Relaxed structures: BeZn3S4

Films of BeZn3S4 with (100) faces were cut to different thicknesses. Each has the bulk's composition, and bare surfaces. The in-plane lattice was held at the bulk's, and all atoms relaxed.

BeZn3S4 (I-42m), relaxed in HSE06:
{"group": "I-42m", "cell": {"a": 5.285, "c": 10.525}, "sites": [["Be", "2b", 0, 0, 0.5], ["S", "8i", 0.2316, 0.2316, 0.6174], ["Zn", "2a", 0, 0, 0], ["Zn", "4d", 0, 0.5, 0.25]]}

BeZn3S4 (I-42m), relaxed in r2SCAN+rVV10:
{"group": "I-42m", "cell": {"a": 5.244, "c": 10.447}, "sites": [["Be", "2b", 0, 0, 0.5], ["S", "8i", 0.2329, 0.2329, 0.618], ["Zn", "2a", 0, 0, 0], ["Zn", "4d", 0, 0.5, 0.25]]}

The (100) surface of BeZn3S4 (I-42m), 5.2 Å film, relaxed in HSE06:
16
Lattice="5.2852 0 0 0 10.5251 0 0 0 18.0479" pbc="T T F"
S 1.663 1.42 6.211
S 3.622 9.105 6.211
Be 2.643 0 7.183
Zn 0.354 2.165 7.735
Zn 4.932 8.36 7.735
Zn 2.643 5.263 8.308
S 3.768 1.307 8.892
S 1.517 9.218 8.892
S 1.125 3.955 9.156
S 4.16 6.57 9.156
Zn 0 0 9.74
Zn 2.996 3.097 10.313
Zn 2.289 7.428 10.313
Be 0 5.263 10.865
S 4.306 3.842 11.837
S 0.979 6.683 11.837

The (100) surface of BeZn3S4 (I-42m), 5.2 Å film, relaxed in PBEsol:
16
Lattice="5.2287 0 0 0 10.4212 0 0 0 18.0479" pbc="T T F"
S 1.631 1.395 6.276
S 3.597 9.026 6.276
Be 2.614 0 7.318
Zn 0.314 2.131 7.779
Zn 4.915 8.29 7.779
Zn 2.614 5.211 8.343
S 3.676 1.289 8.884
S 1.553 9.133 8.884
S 1.061 3.922 9.164
S 4.167 6.499 9.164
Zn 0 0 9.705
Zn 2.928 3.08 10.269
Zn 2.301 7.342 10.269
Be 0 5.211 10.73
S 4.246 3.815 11.772
S 0.983 6.606 11.772

The (100) surface of BeZn3S4 (I-42m), 5.2 Å film, relaxed in r2SCAN:
16
Lattice="5.2624 0 0 0 10.484 0 0 0 18.0479" pbc="T T F"
S 1.616 1.404 6.21
S 3.647 9.08 6.21
Be 2.631 0 7.177
Zn 0.355 2.167 7.754
Zn 4.907 8.317 7.754
Zn 2.631 5.242 8.373
S 3.739 1.315 8.877
S 1.524 9.169 8.877
S 1.107 3.927 9.171
S 4.155 6.557 9.171
Zn 0 0 9.675
Zn 2.987 3.075 10.294
Zn 2.276 7.409 10.294
Be 0 5.242 10.871
S 4.247 3.838 11.838
S 1.015 6.646 11.838

The (100) surface of BeZn3S4 (I-42m), 5.2 Å film, relaxed in r2SCAN+rVV10:
16
Lattice="5.2445 0 0 0 10.4471 0 0 0 18.0479" pbc="T T F"
S 1.627 1.413 6.241
S 3.618 9.035 6.241
Be 2.622 0 7.227
Zn 0.327 2.144 7.765
Zn 4.917 8.303 7.765
Zn 2.622 5.224 8.319
S 3.714 1.294 8.897
S 1.53 9.153 8.897
S 1.092 3.93 9.151
S 4.152 6.517 9.151
Zn 0 0 9.729
Zn 2.95 3.08 10.283
Zn 2.295 7.367 10.283
Be 0 5.224 10.821
S 4.249 3.811 11.807
S 0.995 6.636 11.807

The (100) surface of BeZn3S4 (I-42m), 7.8 Å film, relaxed in HSE06:
24
Lattice="5.2852 0 0 0 10.5251 0 0 0 20.6623" pbc="T T F"
S 1.777 1.439 6.185
S 3.508 9.087 6.185
Be 2.643 0 7.302
Zn 0.178 1.845 7.508
Zn 5.107 8.68 7.508
Zn 2.643 5.263 8.476
S 3.853 1.18 8.893
S 1.432 9.345 8.893
S 1.077 3.92 9.084
S 4.208 6.606 9.084
Zn 0 0 10.331
Zn 2.643 2.557 10.331
Be 0 5.263 10.331
Zn 2.643 7.968 10.331
S 4.208 3.92 11.578
S 1.077 6.606 11.578
S 1.432 1.18 11.77
S 3.853 9.345 11.77
Zn 2.643 5.263 12.187
Zn 5.107 1.845 13.155
Zn 0.178 8.68 13.155
Be 2.643 0 13.36
S 3.508 1.439 14.477
S 1.777 9.087 14.477

The (100) surface of BeZn3S4 (I-42m), 7.8 Å film, relaxed in PBEsol:
24
Lattice="5.2287 0 0 0 10.4212 0 0 0 20.6623" pbc="T T F"
S 1.753 1.417 6.213
S 3.476 9.004 6.213
Be 2.614 0 7.369
Zn 0.188 1.815 7.556
Zn 5.041 8.606 7.556
Zn 2.614 5.211 8.55
S 3.802 1.168 8.914
S 1.427 9.253 8.914
S 1.051 3.856 9.083
S 4.177 6.565 9.083
Zn 0 0 10.331
Zn 2.614 2.548 10.331
Be 0 5.211 10.331
Zn 2.614 7.873 10.331
S 4.177 3.856 11.579
S 1.051 6.565 11.579
S 1.427 1.168 11.749
S 3.802 9.253 11.749
Zn 2.614 5.211 12.113
Zn 5.041 1.815 13.106
Zn 0.188 8.606 13.106
Be 2.614 0 13.294
S 3.476 1.417 14.45
S 1.753 9.004 14.45

The (100) surface of BeZn3S4 (I-42m), 7.8 Å film, relaxed in r2SCAN:
24
Lattice="5.2624 0 0 0 10.484 0 0 0 20.6623" pbc="T T F"
S 1.75 1.44 6.189
S 3.513 9.044 6.189
Be 2.631 0 7.291
Zn 0.197 1.849 7.55
Zn 5.066 8.635 7.55
Zn 2.631 5.242 8.493
S 3.841 1.184 8.905
S 1.421 9.3 8.905
S 1.075 3.896 9.079
S 4.187 6.588 9.079
Zn 0 0 10.331
Zn 2.631 2.547 10.331
Be 0 5.242 10.331
Zn 2.631 7.937 10.331
S 4.187 3.896 11.584
S 1.075 6.588 11.584
S 1.421 1.184 11.758
S 3.841 9.3 11.758
Zn 2.631 5.242 12.17
Zn 5.066 1.849 13.113
Zn 0.197 8.635 13.113
Be 2.631 0 13.371
S 3.513 1.44 14.474
S 1.75 9.044 14.474

The (100) surface of BeZn3S4 (I-42m), 7.8 Å film, relaxed in r2SCAN+rVV10:
24
Lattice="5.2445 0 0 0 10.4471 0 0 0 20.6623" pbc="T T F"
S 1.752 1.448 6.2
S 3.492 8.999 6.2
Be 2.622 0 7.302
Zn 0.201 1.855 7.562
Zn 5.044 8.593 7.562
Zn 2.622 5.224 8.481
S 3.827 1.178 8.908
S 1.418 9.269 8.908
S 1.068 3.879 9.079
S 4.176 6.568 9.079
Zn 0 0 10.331
Zn 2.622 2.538 10.331
Be 0 5.224 10.331
Zn 2.622 7.909 10.331
S 4.176 3.879 11.583
S 1.068 6.568 11.583
S 1.418 1.178 11.754
S 3.827 9.269 11.754
Zn 2.622 5.224 12.181
Zn 5.044 1.855 13.1
Zn 0.201 8.593 13.1
Be 2.622 0 13.36
S 3.492 1.448 14.463
S 1.752 8.999 14.463

The (100) surface of BeZn3S4 (I-42m), 10.5 Å film, relaxed in HSE06:
32
Lattice="5.2852 0 0 0 10.5251 0 0 0 23.2768" pbc="T T F"
S 1.79 1.454 6.186
S 3.496 9.071 6.186
Be 2.643 0 7.281
Zn 0.198 1.874 7.518
Zn 5.087 8.652 7.518
Zn 2.643 5.263 8.516
S 3.863 1.173 8.89
S 1.422 9.352 8.89
S 1.047 3.923 9.064
S 4.238 6.602 9.064
Zn 0 0 10.322
Zn 2.639 2.588 10.275
Zn 2.646 7.937 10.275
Be 0 5.263 10.362
S 4.038 4.017 11.523
S 1.247 6.508 11.523
S 1.396 1.246 11.753
S 3.89 9.279 11.753
Be 2.643 0 12.915
Zn 5.281 2.675 13.002
Zn 2.643 5.263 12.955
Zn 0.004 7.85 13.002
S 3.689 1.339 14.213
S 1.596 9.186 14.213
S 1.22 4.089 14.387
S 4.065 6.436 14.387
Zn 0 0 14.761
Zn 2.841 3.389 15.759
Zn 2.444 7.136 15.759
Be 0 5.263 15.995
S 4.432 3.809 17.091
S 0.853 6.716 17.091

The (100) surface of BeZn3S4 (I-42m), 10.5 Å film, relaxed in PBEsol:
32
Lattice="5.2287 0 0 0 10.4212 0 0 0 23.2768" pbc="T T F"
S 1.76 1.427 6.228
S 3.469 8.994 6.228
Be 2.614 0 7.368
Zn 0.199 1.843 7.576
Zn 5.029 8.578 7.576
Zn 2.614 5.211 8.616
S 3.806 1.161 8.924
S 1.423 9.26 8.924
S 1.016 3.864 9.077
S 4.213 6.557 9.077
Zn 0 0 10.33
Zn 2.596 2.572 10.287
Zn 2.633 7.849 10.287
Be 0 5.211 10.38
S 3.982 3.971 11.531
S 1.247 6.45 11.531
S 1.368 1.239 11.746
S 3.861 9.182 11.746
Be 2.614 0 12.897
Zn 2.614 5.211 12.947
Zn 5.21 2.638 12.989
Zn 0.018 7.783 12.989
S 3.63 1.347 14.2
S 1.599 9.074 14.2
S 1.192 4.049 14.353
S 4.037 6.372 14.353
Zn 0 0 14.66
Zn 2.814 3.368 15.701
Zn 2.415 7.054 15.701
Be 0 5.211 15.909
S 4.374 3.783 17.049
S 0.855 6.638 17.049

The (100) surface of BeZn3S4 (I-42m), 10.5 Å film, relaxed in r2SCAN:
32
Lattice="5.2624 0 0 0 10.484 0 0 0 23.2768" pbc="T T F"
S 1.76 1.454 6.191
S 3.502 9.03 6.191
Be 2.631 0 7.27
Zn 0.216 1.877 7.562
Zn 5.047 8.607 7.562
Zn 2.631 5.242 8.547
S 3.849 1.178 8.903
S 1.413 9.306 8.903
S 1.045 3.899 9.067
S 4.217 6.585 9.067
Zn 0 0 10.319
Zn 2.631 2.579 10.281
Zn 2.631 7.905 10.281
Be 0 5.242 10.374
S 4.013 3.996 11.535
S 1.249 6.488 11.535
S 1.382 1.246 11.742
S 3.881 9.238 11.742
Be 2.631 0 12.902
Zn 0 2.663 12.996
Zn 2.631 5.242 12.958
Zn 0 7.821 12.996
S 3.676 1.343 14.209
S 1.586 9.141 14.209
S 1.218 4.064 14.373
S 4.044 6.42 14.373
Zn 0 0 14.73
Zn 2.847 3.365 15.715
Zn 2.415 7.119 15.715
Be 0 5.242 16.006
S 4.391 3.788 17.086
S 0.871 6.696 17.086

The (100) surface of BeZn3S4 (I-42m), 10.5 Å film, relaxed in r2SCAN+rVV10:
32
Lattice="5.2445 0 0 0 10.4471 0 0 0 23.2768" pbc="T T F"
S 1.762 1.46 6.208
S 3.482 8.987 6.208
Be 2.622 0 7.29
Zn 0.216 1.88 7.577
Zn 5.028 8.567 7.577
Zn 2.622 5.224 8.54
S 3.834 1.17 8.913
S 1.411 9.277 8.913
S 1.036 3.883 9.07
S 4.208 6.564 9.07
Zn 0 0 10.326
Zn 2.618 2.57 10.282
Zn 2.627 7.877 10.282
Be 0 5.224 10.377
S 3.997 3.98 11.532
S 1.247 6.467 11.532
S 1.375 1.243 11.745
S 3.87 9.204 11.745
Be 2.622 0 12.9
Zn 5.24 2.654 12.994
Zn 2.622 5.224 12.951
Zn 0.004 7.793 12.994
S 3.658 1.341 14.207
S 1.586 9.106 14.207
S 1.211 4.053 14.364
S 4.033 6.394 14.364
Zn 0 0 14.737
Zn 2.838 3.343 15.7
Zn 2.406 7.104 15.7
Be 0 5.224 15.987
S 4.385 3.763 17.069
S 0.86 6.684 17.069

The (100) surface of BeZn3S4 (I-42m), 13.1 Å film, relaxed in HSE06:
40
Lattice="5.2852 0 0 0 10.5251 0 0 0 25.8912" pbc="T T F"
S 1.796 1.458 6.17
S 3.489 9.067 6.17
Be 2.643 0 7.267
Zn 0.2 1.872 7.498
Zn 5.085 8.653 7.498
Zn 2.643 5.263 8.507
S 3.872 1.175 8.874
S 1.413 9.351 8.874
S 1.045 3.925 9.053
S 4.24 6.601 9.053
Zn 0 0 10.321
Zn 2.642 2.586 10.253
Zn 2.643 7.939 10.253
Be 0 5.263 10.353
S 4.035 4.023 11.52
S 1.25 6.502 11.52
S 1.427 1.243 11.729
S 3.858 9.282 11.729
Be 2.643 0 12.946
Zn 0 2.627 12.946
Zn 2.643 5.263 12.946
Zn 0 7.898 12.946
S 3.858 1.243 14.163
S 1.427 9.282 14.163
S 1.25 4.023 14.371
S 4.035 6.502 14.371
Be 0 5.263 15.538
Zn 0 0 15.57
Zn 2.643 2.586 15.638
Zn 2.642 7.939 15.638
S 4.24 3.925 16.838
S 1.045 6.601 16.838
S 1.413 1.175 17.017
S 3.872 9.351 17.017
Zn 2.643 5.263 17.384
Zn 5.085 1.872 18.393
Zn 0.2 8.653 18.393
Be 2.643 0 18.625
S 3.489 1.458 19.721
S 1.796 9.067 19.721

The (100) surface of BeZn3S4 (I-42m), 13.1 Å film, relaxed in PBEsol:
40
Lattice="5.2287 0 0 0 10.4212 0 0 0 25.8912" pbc="T T F"
S 1.774 1.436 6.228
S 3.455 8.985 6.228
Be 2.614 0 7.367
Zn 0.207 1.84 7.571
Zn 5.021 8.582 7.571
Zn 2.614 5.211 8.618
S 3.819 1.162 8.923
S 1.41 9.26 8.923
S 1.016 3.865 9.08
S 4.213 6.556 9.08
Zn 0 0 10.349
Zn 2.604 2.57 10.278
Zn 2.624 7.851 10.278
Be 0 5.211 10.383
S 3.983 3.977 11.542
S 1.245 6.444 11.542
S 1.406 1.236 11.735
S 3.823 9.185 11.735
Be 2.614 0 12.946
Zn 0 2.6 12.946
Zn 2.614 5.211 12.946
Zn 0 7.821 12.946
S 3.823 1.236 14.156
S 1.406 9.185 14.156
S 1.245 3.977 14.349
S 3.983 6.444 14.349
Zn 0 0 15.542
Be 0 5.211 15.509
Zn 2.624 2.57 15.613
Zn 2.604 7.851 15.613
S 4.213 3.865 16.811
S 1.016 6.556 16.811
S 1.41 1.162 16.969
S 3.819 9.26 16.969
Zn 2.614 5.211 17.273
Zn 5.021 1.84 18.32
Zn 0.207 8.582 18.32
Be 2.614 0 18.524
S 3.455 1.436 19.663
S 1.774 8.985 19.663

The (100) surface of BeZn3S4 (I-42m), 13.1 Å film, relaxed in r2SCAN:
40
Lattice="5.2624 0 0 0 10.484 0 0 0 25.8912" pbc="T T F"
S 1.769 1.459 6.181
S 3.493 9.025 6.181
Be 2.631 0 7.262
Zn 0.218 1.873 7.547
Zn 5.044 8.611 7.547
Zn 2.631 5.242 8.542
S 3.859 1.178 8.895
S 1.403 9.306 8.895
S 1.043 3.9 9.061
S 4.219 6.584 9.061
Zn 0 0 10.328
Zn 2.634 2.576 10.264
Zn 2.629 7.908 10.264
Be 0 5.242 10.368
S 4.011 4.001 11.535
S 1.252 6.483 11.535
S 1.414 1.244 11.725
S 3.848 9.24 11.725
Be 2.631 0 12.946
Zn 0 2.614 12.946
Zn 2.631 5.242 12.946
Zn 0 7.87 12.946
S 3.848 1.244 14.166
S 1.414 9.24 14.166
S 1.252 4.001 14.357
S 4.011 6.483 14.357
Be 0 5.242 15.523
Zn 0 0 15.563
Zn 2.629 2.576 15.627
Zn 2.634 7.908 15.627
S 4.219 3.9 16.83
S 1.043 6.584 16.83
S 1.403 1.178 16.996
S 3.859 9.306 16.996
Zn 2.631 5.242 17.349
Zn 5.044 1.873 18.344
Zn 0.218 8.611 18.344
Be 2.631 0 18.63
S 3.493 1.459 19.71
S 1.769 9.025 19.71

The (100) surface of BeZn3S4 (I-42m), 13.1 Å film, relaxed in r2SCAN+rVV10:
40
Lattice="5.2445 0 0 0 10.4471 0 0 0 25.8912" pbc="T T F"
S 1.771 1.465 6.203
S 3.473 8.982 6.203
Be 2.622 0 7.286
Zn 0.218 1.876 7.566
Zn 5.026 8.571 7.566
Zn 2.622 5.224 8.539
S 3.844 1.171 8.908
S 1.401 9.276 8.908
S 1.035 3.884 9.067
S 4.21 6.563 9.067
Zn 0 0 10.341
Zn 2.622 2.568 10.269
Zn 2.622 7.879 10.269
Be 0 5.224 10.374
S 3.996 3.987 11.537
S 1.249 6.46 11.537
S 1.409 1.241 11.73
S 3.835 9.206 11.73
Be 2.622 0 12.946
Zn 0 2.608 12.946
Zn 2.622 5.224 12.946
Zn 0 7.839 12.946
S 3.835 1.241 14.161
S 1.409 9.206 14.161
S 1.249 3.987 14.354
S 3.996 6.46 14.354
Be 0 5.224 15.517
Zn 0 0 15.551
Zn 2.622 2.568 15.622
Zn 2.622 7.879 15.622
S 4.21 3.884 16.824
S 1.035 6.563 16.824
S 1.401 1.171 16.983
S 3.844 9.276 16.983
Zn 2.622 5.224 17.353
Zn 5.026 1.876 18.325
Zn 0.218 8.571 18.325
Be 2.622 0 18.605
S 3.473 1.465 19.689
S 1.771 8.982 19.689
